Orthorhombic Hf2ZrCo4Ge2Si2 from first principles

Hf2ZrCo4Ge2Si2 was modelled from Hf2ZrNi4Ge2Si2 (Immm) by replacing Ni by Co.

How was it computed?
Structure relaxed by r2SCAN in a DFT program. Relaxed separately: the hybrid HSE06, PBEsol and the machine-learned potential PET-OMat-S.

Computing times, on virtual CPUs of a shared AMD EPYC server
Method | k-points | One run
r2SCAN | 8×8×8 | 3.4 min on 1 CPU
PBEsol | 8×8×8 | 1.8 min on 1 CPU
r2SCAN+rVV10 | 8×8×8 | 66 s on 2 CPUs
HSE06 | 8×8×8 | 58 s on 16 CPUs
PET-OMat-S | n/a | under 1 s on 1 CPU
One run is the wall time to compute the 11-atom cell from scratch, at fixed geometry with those k-points, plus any analysis of its bands, orbitals and charges, which differs between methods.

The properties listed below are for a state with no moment on Co. HSE06 tends to make a metal's bands too wide and its moments too large, so a GGA is often nearer to measurement. The density of states is a broadened average over interpolated bands, and can be 20% or more from the value at the Fermi level itself.

Where are the atoms?
data_Hf2ZrCo4Ge2Si2
_symmetry_space_group_name_H-M 'Immm'
_symmetry_Int_Tables_number 71
_cell_length_a 3.747
_cell_length_b 6.495
_cell_length_c 12.753
_cell_angle_alpha 90
_cell_angle_beta 90
_cell_angle_gamma 90
loop_
_atom_site_label
_atom_site_fract_x
_atom_site_fract_y
_atom_site_fract_z
Si1 0.5 0 0.2156
Co1 0 0.1998 0.1798
Ge1 0 0.3014 0
Zr1 0.5 0 0
Hf1 0 0 0.3689

What is known of its stability?
At 0 K, PBEsol finds no imaginary vibration at the zone centre.

What does the calculation predict?
Property | r2SCAN | HSE06 | PBEsol | PET-OMat-S
Formation energy (eV/atom) | −0.702 | −0.596 | −0.830 | −0.762
Volume per atom (Å³) | 14.11 | 14.02 | 13.92 | 14.38
Bulk modulus (GPa) | 189 | n/a | 192 | 171
Density of states within 0.4 eV of E_F (states/eV per atom) | 0.60 | 0.35 | 0.66 | n/a
Shear modulus (GPa) | 116 | n/a | 111 | 100
Debye temperature from elasticity (K) | 479 | n/a | 468 | 445
Highest phonon at Γ (cm⁻¹) | n/a | n/a | 429 | 413

It has no band gap in r2SCAN, and the states at the Fermi level are mainly Co d. It has none in HSE06 either.